Relaxed structures: ScTaO4

In ScTaO4, a fraction x of the Ta atoms was replaced by Nb. Every composition used one cell of 12 atoms with 2 of these sites, and the atoms and the lattice relaxed.

Sc2TaNbO8 (Cm), unstable to distortion according to a learned potential, relaxed in PBE (VASP):
{"group": "Cm", "cell": {"a": 15.998, "b": 3.728, "c": 5.258, "beta": 90.02}, "sites": [["Nb", "2a", 0.0872, 0.5, 0.2174], ["O", "2a", 0.0064, 0.5, 0.5202], ["O", "2a", 0.1074, 0, 0.3214], ["O", "2a", 0.1693, 0.5, 0.9408], ["O", "2a", 0.2094, 0.5, 0.4427], ["O", "2a", 0.2915, 0, 0.9398], ["O", "2a", 0.3308, 0, 0.4372], ["O", "2a", 0.3934, 0.5, 0.8224], ["O", "2a", 0.4941, 0, 0.0202], ["Sc", "2a", 0.2115, 0, 0.6258], ["Sc", "2a", 0.2875, 0.5, 0.1277], ["Ta", "2a", 0.4116, 0, 0.7175]]}
